Relaxed structures from a DFT study of Sn on P's site in GaP (F-43m)

They can include metastable forms and reference structures, such as a clean host or a free molecule. Learned potentials proposed many of the starting structures, and made any amorphous part.

A periodic cell (Ga27P26Sn, charge -1), relaxed in r2SCAN:
54
Lattice="-8.178 0 8.178 0 8.178 8.178 -8.178 8.178 0" pbc="T T T"
Ga -5.446 2.735 2.728
Ga -8.178 5.463 2.729
Ga -10.897 8.176 2.727
Ga -0.071 2.792 2.801
Ga -5.396 8.121 2.777
P -4.084 4.099 4.091
P -6.806 6.801 4.106
P -9.566 9.541 4.118
Ga -2.724 2.725 5.45
Ga -5.466 5.46 5.447
Ga -8.176 8.176 5.446
Ga -8.173 2.724 5.467
Ga -10.9 5.446 5.452
Ga -13.627 8.176 5.455
P -6.801 4.109 6.795
P -9.533 6.807 6.819
P -4.082 6.815 6.806
P -12.234 9.54 6.784
P -6.813 9.541 6.813
P -9.541 12.276 6.811
Ga -5.371 2.793 8.103
Ga -0.054 8.116 8.122
Ga -10.886 2.724 8.179
Ga -8.17 5.438 8.182
Ga -13.625 5.463 8.174
Ga -10.906 8.176 8.176
Ga -5.445 8.177 8.172
Ga -8.179 10.912 8.173
Ga -10.901 13.638 8.188
P -12.245 6.799 9.546
P -6.812 6.816 9.541
P -9.54 9.542 9.539
P -4.084 9.541 9.543
Sn -14.992 9.569 9.537
P -12.241 12.292 9.533
P -6.813 12.272 9.541
P -9.56 14.974 9.535
P -9.558 4.11 9.55
Ga -10.904 5.46 10.888
Ga -8.181 8.178 10.908
Ga -10.915 10.903 10.902
Ga -13.632 13.62 10.899
P -9.545 6.815 12.272
P -12.252 9.53 12.278
P -6.81 9.541 12.268
P -14.998 12.29 12.288
P -9.535 12.257 12.267
P -12.267 14.985 12.264
Ga -10.903 8.204 13.628
Ga -13.628 10.903 13.615
Ga -16.341 13.638 13.631
P -9.551 9.529 14.98
P -12.265 12.257 14.995
P -14.996 14.976 14.971

A periodic cell (Ga27P26Sn, charge +1), relaxed in r2SCAN:
54
Lattice="-8.178 0 8.178 0 8.178 8.178 -8.178 8.178 0" pbc="T T T"
Ga -2.735 5.451 2.733
Ga -5.359 8.097 2.826
P -4.09 4.059 4.083
P -6.808 6.773 4.109
P -9.498 9.525 4.053
Ga -5.44 5.451 5.44
Ga -2.724 8.173 5.449
Ga -2.726 2.733 5.45
Ga -10.9 5.454 5.452
Ga -0.01 5.451 5.459
Ga -8.146 8.178 5.452
Ga -5.43 10.883 5.463
P -6.86 4.128 6.773
P -9.556 6.846 6.8
P -4.083 6.794 6.809
P -6.801 9.533 6.819
P -9.536 12.235 6.817
P -12.303 9.527 6.853
Ga -5.373 2.972 8.095
Ga -0.091 8.098 8.075
Ga -8.188 5.504 8.165
Ga -2.713 5.452 8.165
Ga -10.905 8.181 8.207
Ga -5.442 8.168 8.171
Ga -8.168 10.889 8.184
Ga -2.731 10.883 8.159
Ga -5.453 13.621 8.182
P -9.573 4.123 9.493
P -12.246 6.776 9.545
P -6.811 6.82 9.541
Sn -14.99 9.486 9.537
P -4.089 9.534 9.53
P -6.812 12.254 9.54
P -9.557 14.95 9.536
P -9.535 9.535 9.55
P -12.226 12.305 9.589
Ga -5.434 5.508 10.918
Ga -8.182 8.169 10.909
Ga -2.719 8.181 10.873
Ga -10.894 10.883 10.921
Ga -5.458 10.889 10.894
Ga -8.17 13.621 10.899
Ga -8.255 2.97 10.992
P -9.542 6.793 12.267
P -12.236 9.522 12.296
P -6.822 9.534 12.263
P -14.939 12.306 12.308
P -9.541 12.267 12.268
P -12.244 15.026 12.285
Ga -5.479 8.18 13.631
Ga -8.193 10.885 13.618
P -9.567 9.523 14.961
P -12.26 12.267 14.992
P -14.993 14.947 14.969

A periodic cell (Ga27P26Sn, charge +1, atomic moments summing to 1.3 μB), relaxed in r2SCAN:
54
Lattice="-8.178 0 8.178 0 8.178 8.178 -8.178 8.178 0" pbc="T T T"
Ga -5.454 5.457 0.01
Ga -8.164 5.456 2.722
Ga -2.729 5.456 2.734
Ga -0.152 2.887 2.862
Ga -5.31 8.101 2.872
P -4.085 4.08 4.088
P -6.807 6.796 4.114
P -9.554 9.511 4.111
Ga -5.441 5.455 5.446
Ga -2.724 8.166 5.45
Ga -2.722 2.743 5.451
Ga -10.902 5.453 5.451
Ga -0.009 5.455 5.453
Ga -8.16 8.173 5.471
Ga -5.441 10.895 5.471
P -6.836 4.11 6.781
P -9.539 6.81 6.814
P -4.087 6.809 6.816
P -12.243 9.512 6.796
P -6.809 9.54 6.823
P -9.535 12.259 6.818
Ga -5.317 2.887 8.018
Ga -0.148 8.103 8.019
Ga -8.172 5.466 8.18
Ga -2.721 5.456 8.165
Ga -10.884 8.175 8.192
Ga -5.449 8.177 8.178
Ga -8.171 10.904 8.182
Ga -2.744 10.899 8.17
P -9.569 4.108 9.516
P -12.241 6.798 9.545
P -6.812 6.815 9.541
Sn -14.98 9.501 9.549
P -9.53 9.54 9.543
P -4.092 9.54 9.539
P -6.81 12.266 9.542
P -9.556 14.979 9.545
P -12.241 12.275 9.562
Ga -5.454 5.464 10.899
Ga -8.175 8.177 10.903
Ga -2.742 8.179 10.894
Ga -10.882 10.894 10.912
Ga -5.452 10.905 10.901
P -9.536 6.808 12.265
P -12.219 9.549 12.312
P -6.813 9.54 12.259
P -14.969 12.277 12.292
P -9.535 12.278 12.262
P -12.265 14.987 12.265
Ga -5.459 8.178 13.608
Ga -8.182 10.899 13.608
P -9.584 9.555 14.946
P -12.269 12.279 14.996
P -14.986 14.977 14.972

A periodic cell (Ga27P26Sn, charge +3), relaxed in r2SCAN:
54
Lattice="-8.178 0 8.178 0 8.178 8.178 -8.178 8.178 0" pbc="T T T"
Ga -5.461 5.451 0.026
Ga -8.144 5.451 2.718
Ga -2.739 5.456 2.748
Ga -0.229 2.959 2.925
Ga -5.258 8.114 2.928
P -4.093 4.066 4.083
P -6.809 6.804 4.108
P -9.549 9.473 4.106
Ga -5.428 5.452 5.443
Ga -2.725 8.13 5.45
Ga -2.721 2.763 5.452
Ga -10.901 5.464 5.451
Ga -0.021 5.452 5.461
Ga -8.142 8.174 5.495
Ga -5.436 10.889 5.507
P -6.869 4.097 6.779
P -9.542 6.814 6.811
P -4.094 6.797 6.829
P -12.248 9.473 6.802
P -6.802 9.534 6.837
P -9.521 12.24 6.831
Ga -5.254 2.957 7.945
Ga -0.217 8.113 7.947
Ga -2.706 5.456 8.15
Ga -8.172 5.488 8.179
Ga -10.86 8.176 8.21
Ga -5.454 8.17 8.186
Ga -8.156 10.892 8.196
Ga -2.787 10.899 8.164
P -9.573 4.098 9.482
P -12.252 6.808 9.539
P -6.814 6.811 9.54
P -9.516 9.535 9.549
P -4.106 9.538 9.534
P -6.808 12.261 9.544
Sn -14.976 9.443 9.551
P -12.242 12.253 9.593
P -9.534 14.991 9.562
Ga -5.459 5.48 10.893
Ga -8.169 8.17 10.898
Ga -2.769 8.18 10.879
Ga -10.845 10.887 10.918
Ga -5.46 10.896 10.893
P -6.818 9.537 12.246
P -9.524 6.796 12.257
P -12.193 9.575 12.338
P -14.939 12.255 12.288
P -9.536 12.302 12.257
P -12.265 14.983 12.264
Ga -5.473 8.177 13.581
Ga -8.186 10.899 13.565
P -9.616 9.592 14.913
P -12.274 12.302 14.994
P -14.974 14.988 14.989

A periodic cell (Ga27P26Sn, atomic moments summing to 0.6 μB), relaxed in r2SCAN:
54
Lattice="-8.178 0 8.178 0 8.178 8.178 -8.178 8.178 0" pbc="T T T"
Ga -5.361 8.091 2.813
P -4.09 4.078 4.082
P -6.806 6.781 4.108
P -9.539 9.534 4.085
Ga -2.725 2.737 5.447
Ga -5.449 5.456 5.442
Ga -8.165 8.173 5.444
P -6.828 4.122 6.776
P -9.544 6.823 6.806
P -4.086 6.805 6.81
P -12.266 9.533 6.809
P -6.812 9.535 6.81
P -9.537 12.258 6.811
Ga -5.369 2.893 8.084
Ga -0.089 8.089 8.076
Ga -8.181 5.465 8.169
Ga -2.719 5.456 8.171
Ga -10.905 8.175 8.185
Ga -5.447 8.175 8.17
Ga -8.175 10.901 8.174
P -9.571 4.12 9.522
P -12.241 6.781 9.541
P -6.811 6.812 9.535
Sn -14.993 9.508 9.534
P -9.537 9.535 9.539
P -4.082 9.535 9.533
P -12.235 12.297 9.55
P -6.814 12.261 9.538
P -9.563 14.96 9.53
Ga -10.908 5.456 10.9
Ga -5.447 5.466 10.903
Ga -8.177 8.173 10.902
Ga -2.722 8.173 10.888
Ga -10.905 10.893 10.904
Ga -5.451 10.898 10.895
Ga -8.177 13.63 10.899
Ga -8.259 2.893 10.986
P -9.541 6.806 12.263
P -12.239 9.525 12.287
P -6.815 9.537 12.262
P -14.975 12.299 12.297
P -9.539 12.259 12.262
P -12.259 14.999 12.269
Ga -8.178 5.457 13.629
Ga -10.905 8.181 13.624
Ga -5.463 8.174 13.625
Ga -13.621 10.892 13.623
Ga -8.184 10.893 13.628
Ga -10.9 13.627 13.625
P -9.566 9.523 14.96
P -12.262 12.261 14.986
P -14.995 14.957 14.963
Ga -10.898 10.893 16.342
Ga -13.629 13.627 16.352

A periodic cell (Ga27P26Sn, charge +2, atomic moments summing to 0.6 μB), relaxed in r2SCAN:
54
Lattice="-8.178 0 8.178 0 8.178 8.178 -8.178 8.178 0" pbc="T T T"
Ga -5.456 5.447 0.007
Ga -8.162 5.446 2.718
Ga -2.732 5.456 2.737
Ga -0.169 2.956 2.878
Ga -5.303 8.093 2.877
P -4.091 4.069 4.08
P -6.809 6.785 4.108
P -9.533 9.496 4.084
Ga -2.724 2.758 5.448
Ga -10.903 5.455 5.447
Ga -5.435 5.456 5.439
Ga -2.729 8.155 5.442
Ga -0.017 5.454 5.455
Ga -8.148 8.171 5.472
Ga -5.434 10.886 5.475
P -6.854 4.106 6.771
P -9.548 6.822 6.805
P -4.087 6.797 6.814
P -12.269 9.496 6.814
P -6.803 9.534 6.819
P -9.528 12.242 6.82
Ga -5.299 2.958 7.997
Ga -0.167 8.095 7.999
Ga -8.177 5.488 8.167
Ga -2.713 5.454 8.152
Ga -10.882 8.174 8.202
Ga -5.448 8.173 8.173
Ga -8.163 10.892 8.186
Ga -2.754 10.889 8.158
P -9.569 4.106 9.492
P -12.244 6.786 9.539
P -6.812 6.813 9.535
Sn -14.985 9.457 9.539
P -9.53 9.535 9.545
P -4.095 9.536 9.531
P -6.811 12.26 9.538
P -9.554 14.967 9.544
P -12.237 12.273 9.574
Ga -5.45 5.482 10.896
Ga -8.176 8.173 10.899
Ga -2.748 8.177 10.876
Ga -10.877 10.883 10.916
Ga -5.457 10.897 10.892
P -9.535 6.798 12.26
P -12.22 9.541 12.31
P -6.819 9.536 12.253
P -14.953 12.276 12.29
P -9.54 12.278 12.258
P -12.261 14.995 12.265
Ga -5.475 8.175 13.599
Ga -8.193 10.889 13.592
P -9.594 9.548 14.932
P -12.267 12.278 14.989
P -14.987 14.965 14.97

A periodic cell (Ga64P63Sn, charge -1), relaxed in r2SCAN:
128
Lattice="-10.904 0 10.904 0 10.904 10.904 -10.904 10.904 0" pbc="T T T"
Ga -5.45 2.729 2.728
Ga -8.176 5.458 2.728
Ga -10.902 8.185 2.724
Ga -13.622 10.907 2.724
Ga -0.078 2.803 2.804
Ga -8.106 10.831 2.796
P -4.088 4.093 4.09
P -6.812 6.818 4.091
P -9.532 9.511 4.12
P -12.303 12.277 4.125
Ga -5.454 5.451 5.449
Ga -10.902 10.907 5.444
Ga -8.176 2.729 5.454
Ga -13.629 8.179 5.452
Ga -8.187 8.167 5.465
Ga -13.647 13.625 5.469
P -6.814 4.093 6.815
P -9.55 6.818 6.814
P -4.088 6.814 6.815
P -12.264 9.541 6.814
P -6.811 9.54 6.813
P -14.992 12.255 6.814
P -9.543 12.269 6.814
P -12.267 14.997 6.814
Ga -10.9 2.724 8.187
Ga -13.629 5.451 8.179
Ga -8.189 5.47 8.161
Ga -16.356 8.179 8.178
Ga -10.906 8.181 8.182
Ga -5.454 8.179 8.179
Ga -19.082 10.907 8.186
Ga -13.626 10.899 8.181
Ga -8.177 10.905 8.171
Ga -16.338 13.625 8.159
Ga -10.906 13.633 8.176
Ga -5.453 13.632 8.18
Ga -13.628 16.354 8.18
Ga -8.175 16.354 8.179
P -9.53 4.122 9.509
P -12.264 6.812 9.543
P -6.814 6.816 9.539
P -14.992 9.541 9.543
P -9.537 9.544 9.541
P -4.088 9.54 9.537
P -17.681 12.278 9.504
P -12.265 12.268 9.542
P -6.816 12.263 9.542
P -14.994 14.996 9.54
P -9.542 14.992 9.543
P -12.269 17.721 9.538
Ga -8.098 2.803 10.825
Ga -0.071 10.83 10.833
Ga -13.62 2.724 10.907
Ga -10.9 5.443 10.907
Ga -19.083 8.186 10.905
Ga -13.625 8.181 10.901
Ga -8.178 8.176 10.903
Ga -16.363 10.907 10.905
Ga -10.904 10.903 10.904
Ga -5.445 10.905 10.903
Ga -13.631 13.633 10.902
Ga -8.177 13.63 10.903
Ga -16.339 16.376 10.914
Ga -10.906 16.361 10.902
Ga -5.453 16.354 10.901
Ga -13.644 19.07 10.912
P -12.299 4.123 12.277
P -14.993 6.818 12.258
P -9.54 6.814 12.267
P -17.686 9.51 12.275
P -12.266 9.544 12.271
P -6.815 9.544 12.263
Sn -20.445 12.278 12.266
P -14.993 12.27 12.264
P -9.54 12.266 12.267
P -4.088 12.269 12.27
P -17.684 15.028 12.257
P -12.264 14.992 12.266
P -6.817 14.992 12.268
P -14.992 17.722 12.277
P -9.541 17.719 12.266
P -12.299 20.414 12.258
Ga -13.646 5.471 13.619
Ga -16.342 8.166 13.621
Ga -10.904 8.176 13.629
Ga -5.456 8.181 13.633
Ga -13.637 10.905 13.63
Ga -8.178 10.903 13.63
Ga -16.364 13.629 13.626
Ga -10.904 13.629 13.631
Ga -19.084 16.348 13.627
Ga -13.628 16.354 13.633
P -12.267 6.816 14.994
P -14.994 9.54 14.996
P -9.544 9.543 14.992
P -17.691 12.258 15.02
P -12.266 12.263 14.991
P -6.816 12.268 14.991
P -20.454 15.026 15.025
P -14.993 14.99 14.991
P -9.539 14.992 14.99
P -17.72 17.716 14.991
P -12.265 17.719 14.992
P -14.992 20.445 14.991
Ga -19.085 13.628 16.347
Ga -13.628 8.179 16.354
Ga -8.174 8.181 16.351
Ga -16.344 10.918 16.368
Ga -10.904 10.905 16.362
Ga -5.455 10.9 16.353
Ga -13.627 13.632 16.354
Ga -21.796 16.374 16.372
Ga -16.357 16.354 16.355
Ga -10.906 16.354 16.355
P -12.27 9.54 17.72
P -14.992 12.273 17.719
P -9.538 12.268 17.72
P -17.72 14.99 17.718
P -12.265 14.99 17.721
P -20.435 17.722 17.719
P -14.993 17.718 17.719
P -17.72 20.445 17.72
Ga -13.642 10.918 19.069
Ga -21.799 19.07 19.068
P -12.294 12.258 20.417
P -14.99 14.99 20.447
P -17.719 17.718 20.446
P -20.453 20.414 20.413

A periodic cell (Ga64P63Sn, charge +1), relaxed in r2SCAN:
128
Lattice="-10.904 0 10.904 0 10.904 10.904 -10.904 10.904 0" pbc="T T T"
Ga -8.184 8.178 0.006
Ga -8.177 5.45 2.726
Ga -2.751 5.484 2.732
Ga -10.898 8.179 2.72
Ga -5.433 8.156 2.738
Ga -8.073 10.812 2.838
P -4.087 4.08 4.081
P -6.808 6.798 4.096
P -9.526 9.492 4.127
P -12.228 12.261 4.053
Ga -2.72 2.741 5.446
Ga -13.626 8.181 5.448
Ga -5.447 5.445 5.456
Ga -0.006 5.487 5.479
Ga -8.166 8.155 5.473
Ga -2.727 8.179 5.451
Ga -10.878 10.903 5.45
Ga -5.429 10.904 5.475
Ga -8.162 13.62 5.462
P -6.823 4.08 6.816
P -9.552 6.817 6.814
P -4.089 6.806 6.815
P -6.81 9.536 6.82
P -12.268 9.554 6.805
P -14.993 12.259 6.815
P -9.534 12.268 6.815
P -12.259 14.984 6.813
Ga -5.459 2.741 8.183
Ga -2.731 5.444 8.173
Ga -8.173 5.487 8.15
Ga -16.36 8.181 8.182
Ga -10.905 8.194 8.172
Ga -5.452 8.179 8.178
Ga -0.013 8.154 8.156
Ga -13.625 10.907 8.184
Ga -8.174 10.905 8.178
Ga -2.749 10.904 8.155
Ga -10.897 13.626 8.182
Ga -5.451 13.632 8.179
Ga -8.175 16.354 8.182
P -9.573 4.146 9.495
P -12.283 6.842 9.526
P -6.818 6.818 9.543
P -9.54 9.545 9.538
P -4.094 9.537 9.536
P -15.004 9.555 9.541
P -12.265 12.268 9.543
P -6.813 12.266 9.539
P -14.995 14.983 9.549
P -9.54 14.991 9.543
P -12.274 17.7 9.533
P -17.757 12.262 9.578
Ga -8.1 2.967 10.818
Ga -0.104 10.812 10.792
Ga -10.917 5.505 10.89
Ga -5.427 5.485 10.897
Ga -13.638 8.194 10.903
Ga -8.178 8.192 10.904
Ga -2.746 8.156 10.889
Ga -16.361 10.905 10.93
Ga -10.902 10.906 10.906
Ga -5.452 10.905 10.9
Ga -13.627 13.626 10.911
Ga -8.176 13.628 10.903
Ga -2.732 13.62 10.89
Ga -10.905 16.354 10.903
Ga -5.455 16.354 10.901
P -12.306 4.141 12.236
P -14.993 6.816 12.257
P -9.541 6.827 12.267
P -17.684 9.495 12.281
P -12.27 9.545 12.268
P -6.812 9.545 12.267
Sn -20.444 12.207 12.266
P -14.994 12.269 12.273
P -9.541 12.268 12.267
P -4.087 12.268 12.26
P -17.678 15.047 12.299
P -12.266 14.991 12.268
P -6.816 14.991 12.266
P -14.992 17.72 12.277
P -9.541 17.713 12.267
P -12.302 20.397 12.251
Ga -8.163 5.508 13.644
Ga -10.904 8.191 13.63
Ga -5.443 8.196 13.631
Ga -13.631 10.905 13.634
Ga -8.18 10.906 13.628
Ga -2.72 10.906 13.603
Ga -16.349 13.621 13.644
Ga -10.905 13.628 13.631
Ga -5.455 13.626 13.623
Ga -13.627 16.353 13.632
Ga -10.982 2.966 13.719
P -12.264 6.818 14.99
P -14.989 9.536 14.997
P -9.541 9.545 14.996
P -17.677 12.255 15.035
P -12.269 12.266 14.994
P -6.817 12.268 14.99
P -14.992 14.997 14.996
P -9.542 14.991 14.992
P -20.41 15.051 15.039
P -17.7 17.747 15.01
P -12.265 17.72 14.99
P -14.979 20.46 14.993
Ga -8.176 8.195 16.363
Ga -10.908 10.905 16.355
Ga -5.457 10.907 16.35
Ga -13.63 13.632 16.355
Ga -8.185 13.626 16.352
Ga -16.351 16.36 16.36
Ga -10.907 16.354 16.352
P -12.271 9.536 17.713
P -14.993 12.271 17.719
P -9.548 12.269 17.719
P -17.714 14.997 17.721
P -12.271 14.997 17.718
P -20.433 17.72 17.72
P -14.992 17.73 17.719
P -17.718 20.459 17.731
Ga -8.204 10.905 19.084
Ga -10.919 13.621 19.073
Ga -13.634 16.36 19.078
P -12.308 12.254 20.403
P -14.992 14.996 20.442
P -17.721 17.72 20.448
P -20.459 20.394 20.406

A periodic cell (Ga64P63Sn, atomic moments summing to 0.6 μB), relaxed in r2SCAN:
128
Lattice="-10.904 0 10.904 0 10.904 10.904 -10.904 10.904 0" pbc="T T T"
Ga -8.181 8.18 0.003
Ga -8.176 5.454 2.727
Ga -10.9 8.179 2.723
Ga -5.434 8.158 2.728
Ga -8.084 10.813 2.823
P -4.088 4.086 4.086
P -6.809 6.806 4.095
P -9.53 9.499 4.126
P -12.266 12.266 4.088
Ga -13.629 8.179 5.45
Ga -10.89 10.902 5.449
Ga -2.731 2.732 5.457
Ga -5.45 5.447 5.454
Ga -8.176 8.157 5.47
Ga -2.726 8.179 5.451
Ga -8.171 13.622 5.453
P -6.818 4.086 6.815
P -9.55 6.816 6.815
P -4.089 6.811 6.815
P -12.267 9.546 6.81
P -6.812 9.537 6.817
P -14.992 12.258 6.815
P -9.539 12.268 6.815
P -12.265 14.99 6.814
Ga -5.448 2.731 8.173
Ga -2.73 5.447 8.175
Ga -13.632 5.453 8.177
Ga -8.179 5.479 8.154
Ga -16.358 8.179 8.18
Ga -10.907 8.186 8.177
Ga -5.453 8.179 8.178
Ga -0.004 8.156 8.159
Ga -13.625 10.903 8.182
Ga -8.176 10.903 8.175
Ga -10.901 13.63 8.179
Ga -5.452 13.632 8.179
Ga -8.175 16.354 8.179
P -9.554 4.135 9.499
P -12.273 6.825 9.535
P -6.816 6.817 9.541
P -14.998 9.547 9.54
P -9.54 9.543 9.54
P -4.092 9.537 9.537
P -17.72 12.266 9.542
P -12.265 12.268 9.542
P -6.814 12.265 9.54
P -14.994 14.989 9.544
P -9.541 14.992 9.542
P -12.273 17.709 9.534
Ga -8.096 2.896 10.818
Ga -0.094 10.812 10.805
Ga -10.908 5.472 10.899
Ga -5.43 5.478 10.903
Ga -13.631 8.186 10.901
Ga -8.178 8.182 10.904
Ga -2.744 8.157 10.899
Ga -16.36 10.902 10.917
Ga -10.904 10.904 10.904
Ga -5.45 10.903 10.901
Ga -13.629 13.629 10.906
Ga -8.177 13.628 10.902
Ga -2.726 13.621 10.898
Ga -10.906 16.357 10.902
Ga -5.453 16.353 10.901
P -12.305 4.133 12.255
P -14.992 6.816 12.258
P -9.54 6.819 12.267
P -17.684 9.5 12.278
P -12.268 9.542 12.268
P -6.814 9.543 12.266
Sn -20.446 12.234 12.266
P -14.993 12.267 12.268
P -9.541 12.266 12.267
P -4.089 12.267 12.266
P -17.679 15.038 12.28
P -12.266 14.992 12.267
P -6.816 14.992 12.267
P -14.993 17.72 12.276
P -9.541 17.716 12.267
P -12.302 20.402 12.255
Ga -13.652 5.477 13.629
Ga -8.173 5.473 13.635
Ga -10.904 8.182 13.63
Ga -5.45 8.186 13.632
Ga -13.633 10.903 13.632
Ga -8.179 10.904 13.629
Ga -2.722 10.903 13.615
Ga -16.355 13.622 13.636
Ga -10.905 13.628 13.631
Ga -5.453 13.63 13.627
Ga -13.628 16.354 13.633
Ga -10.985 2.896 13.716
P -12.267 6.817 14.992
P -14.991 9.537 14.996
P -9.542 9.542 14.994
P -17.682 12.255 15.03
P -12.268 12.264 14.993
P -6.816 12.268 14.991
P -20.431 15.04 15.035
P -14.993 14.993 14.994
P -9.541 14.992 14.991
P -17.712 17.729 14.999
P -12.266 17.719 14.992
P -14.987 20.451 14.992
Ga -10.905 5.479 16.379
Ga -8.175 8.185 16.357
Ga -16.337 10.907 16.375
Ga -10.907 10.903 16.358
Ga -5.456 10.903 16.351
Ga -13.629 13.632 16.355
Ga -8.181 13.629 16.354
Ga -16.354 16.357 16.358
Ga -10.906 16.353 16.354
P -12.27 9.537 17.716
P -14.993 12.271 17.719
P -9.542 12.267 17.718
P -17.718 14.993 17.719
P -12.268 14.993 17.72
P -20.436 17.72 17.718
P -14.993 17.723 17.72
P -17.718 20.451 17.724
Ga -13.65 10.907 19.062
Ga -8.192 10.902 19.085
Ga -10.91 13.622 19.08
P -12.304 12.255 20.407
P -14.991 14.992 20.445
P -17.72 17.718 20.446
P -20.456 20.401 20.407

A periodic cell (Ga64P63Sn, charge +2, atomic moments summing to 0.6 μB), relaxed in r2SCAN:
128
Lattice="-10.904 0 10.904 0 10.904 10.904 -10.904 10.904 0" pbc="T T T"
Ga -8.184 8.186 0.013
Ga -8.178 5.458 2.726
Ga -2.755 5.487 2.74
Ga -10.891 8.186 2.72
Ga -5.43 8.159 2.744
Ga -0.16 2.934 2.874
Ga -8.037 10.827 2.874
P -4.094 4.085 4.082
P -6.808 6.805 4.095
P -9.527 9.507 4.126
P -12.269 12.242 4.095
Ga -13.626 8.184 5.448
Ga -2.738 2.759 5.464
Ga -5.448 5.454 5.455
Ga -0.017 5.483 5.477
Ga -8.16 8.158 5.476
Ga -2.729 8.179 5.454
Ga -10.878 10.902 5.469
Ga -5.415 10.895 5.49
Ga -8.159 13.62 5.474
P -6.822 4.086 6.809
P -9.552 6.818 6.815
P -4.087 6.807 6.817
P -12.268 9.548 6.813
P -6.81 9.536 6.824
P -14.993 12.264 6.816
P -9.534 12.272 6.822
P -12.26 14.989 6.822
Ga -8.166 5.488 8.148
Ga -2.766 10.895 8.138
Ga -5.441 2.76 8.166
Ga -13.635 5.46 8.173
Ga -2.728 5.455 8.177
Ga -16.36 8.184 8.181
Ga -10.904 8.192 8.18
Ga -5.449 8.179 8.177
Ga -0.018 8.162 8.157
Ga -13.624 10.911 8.185
Ga -8.173 10.906 8.181
Ga -10.898 13.63 8.188
Ga -5.457 13.637 8.182
Ga -8.179 16.359 8.188
P -9.57 4.127 9.498
P -12.277 6.83 9.532
P -6.817 6.819 9.542
P -14.996 9.549 9.541
P -9.537 9.544 9.541
P -4.095 9.538 9.539
P -17.715 12.242 9.537
P -12.264 12.268 9.545
P -6.815 12.269 9.541
P -14.986 14.988 9.548
P -9.541 14.995 9.546
P -12.27 17.711 9.538
Ga -8.036 2.936 10.739
Ga -0.158 10.833 10.739
Ga -10.91 5.491 10.897
Ga -5.428 5.482 10.886
Ga -13.629 8.193 10.904
Ga -8.179 8.188 10.905
Ga -2.744 8.163 10.886
Ga -16.342 10.903 10.929
Ga -10.901 10.906 10.907
Ga -5.455 10.908 10.9
Ga -13.621 13.63 10.911
Ga -8.179 13.631 10.906
Ga -2.752 13.628 10.886
Ga -10.903 16.36 10.905
Ga -5.464 16.361 10.905
P -12.305 4.123 12.238
P -14.992 6.817 12.255
P -9.543 6.821 12.266
P -17.686 9.51 12.281
P -12.267 9.544 12.271
P -6.814 9.544 12.264
Sn -20.437 12.217 12.273
P -14.987 12.272 12.274
P -9.54 12.266 12.268
P -4.095 12.273 12.26
P -17.689 15.017 12.294
P -12.262 14.994 12.267
P -6.819 14.995 12.268
P -14.995 17.719 12.277
P -9.541 17.721 12.267
P -12.291 20.424 12.261
Ga -8.177 5.487 13.632
Ga -10.904 8.188 13.629
Ga -5.455 8.19 13.629
Ga -13.628 10.906 13.634
Ga -8.18 10.905 13.628
Ga -2.743 10.908 13.609
Ga -16.335 13.62 13.648
Ga -10.902 13.631 13.63
Ga -5.461 13.631 13.625
Ga -13.619 16.358 13.629
P -12.266 6.819 14.991
P -14.985 9.537 14.997
P -9.545 9.544 14.993
P -12.267 12.269 14.992
P -6.818 12.268 14.991
P -20.418 15.019 15.026
P -14.988 15.005 14.994
P -9.54 14.996 14.989
P -17.713 17.729 14.999
P -12.262 17.73 14.985
P -14.992 20.451 14.992
P -17.656 12.264 15.056
Ga -5.458 10.91 16.349
Ga -8.183 13.632 16.347
Ga -10.903 16.361 16.344
Ga -8.179 8.19 16.352
Ga -10.909 10.907 16.352
Ga -13.627 13.637 16.35
Ga -16.353 16.362 16.359
P -12.27 9.538 17.712
P -14.993 12.283 17.719
P -9.548 12.273 17.712
P -17.718 15.005 17.725
P -12.272 15.008 17.709
P -20.435 17.72 17.718
P -14.994 17.731 17.718
P -17.719 20.451 17.72
Ga -8.199 10.907 19.063
Ga -10.923 13.629 19.054
P -12.335 12.276 20.376
P -15.002 15.008 20.441
P -20.451 20.419 20.417
P -17.726 17.731 20.45

A periodic cell (Ga27P26Sn, charge +2, net moment 1 μB), relaxed in HSE06:
54
Lattice="-8.178 0 8.178 0 8.178 8.178 -8.178 8.178 0" pbc="T T T"
Ga -2.737 5.456 2.738
Ga -0.187 2.989 2.896
Ga -5.282 8.077 2.902
P -4.092 4.065 4.077
P -6.815 6.782 4.107
P -9.524 9.483 4.072
Ga -2.724 2.754 5.447
Ga -5.433 5.454 5.436
Ga -2.725 8.149 5.445
Ga -0.017 5.455 5.456
Ga -8.14 8.168 5.478
Ga -5.437 10.88 5.486
P -6.868 4.117 6.768
P -9.548 6.823 6.8
P -4.09 6.797 6.815
P -12.277 9.484 6.824
P -6.806 9.534 6.83
P -9.529 12.243 6.819
Ga -5.284 2.989 7.979
Ga -0.185 8.081 7.975
Ga -8.177 5.498 8.172
Ga -2.712 5.456 8.152
Ga -10.873 8.168 8.209
Ga -5.447 8.169 8.174
Ga -8.164 10.893 8.186
Ga -2.766 10.889 8.159
Ga -5.458 13.616 8.191
P -9.577 4.112 9.481
P -12.248 6.788 9.534
P -6.813 6.821 9.534
Sn -14.981 9.415 9.542
P -9.522 9.534 9.543
P -4.101 9.537 9.53
P -6.811 12.255 9.538
P -9.549 14.969 9.549
P -12.238 12.28 9.587
Ga -5.453 5.497 10.896
Ga -8.177 8.168 10.899
Ga -2.757 8.172 10.868
Ga -10.864 10.881 10.912
Ga -5.458 10.894 10.889
Ga -8.158 13.616 10.892
P -6.82 9.536 12.244
P -9.534 6.797 12.257
P -12.209 9.553 12.317
P -14.938 12.281 12.294
P -9.539 12.282 12.257
P -12.256 14.997 12.271
Ga -5.481 8.172 13.59
Ga -8.188 10.889 13.581
Ga -10.902 13.629 13.625
P -9.599 9.565 14.926
P -12.271 12.283 14.988
P -14.978 14.964 14.973
